Relaxed structures: Ge2BiSbTe5

The amount of As in Ge2BiSbTe5 was varied, by putting it in place of one Te atom (site 4 of 5) in cells of 36 and 9 atoms. In each cell the atoms and the lattice relaxed.

As substituting for Te (site 4 of 5) in Ge2BiSbTe5 (R3m), 5% As, relaxed in rev-vdW-DF2 (VASP):
{"group": "R3m", "cell": {"a": 8.453, "c": 53.817}, "sites": [["As", "3a", 0, 0, 0.9933], ["Bi", "3a", 0, 0, 0.1022], ["Bi", "9b", 0.0026, 0.5013, 0.0996], ["Ge", "3a", 0, 0, 0.5088], ["Ge", "3a", 0, 0, 0.909], ["Ge", "9b", 0.0024, 0.5012, 0.5076], ["Ge", "9b", 0.0025, 0.5013, 0.9087], ["Sb", "3a", 0, 0, 0.691], ["Sb", "9b", 0.0166, 0.5083, 0.6883], ["Te", "3a", 0, 0, 0.2014], ["Te", "3a", 0, 0, 0.3964], ["Te", "3a", 0, 0, 0.6016], ["Te", "3a", 0, 0, 0.8023], ["Te", "9b", 0.0007, 0.5003, 0.6024], ["Te", "9b", 0.1673, 0.3346, 0.5353], ["Te", "9b", 0.168, 0.3361, 0.729], ["Te", "9b", 0.1682, 0.3364, 0.1359], ["Te", "9b", 0.1687, 0.3374, 0.3245]]}

As substituting for Te (site 4 of 5) in Ge2BiSbTe5 (R3m), 20% As, relaxed in rev-vdW-DF2 (VASP):
9
Lattice="-2.0793 3.6015 0 2.0793 3.6015 0 0 -2.401 -17.6801" pbc="T T T"
As 0 4.802 -17.178
Te 0 2.401 -14.408
Ge 0 4.802 -12.92
Te 0 0 -10.814
Ge 0 2.401 -9.249
Te 0 4.802 -7.305
Bi 0 0 -5.262
Te 0 2.401 -3.287
Sb 0 4.802 -0.906
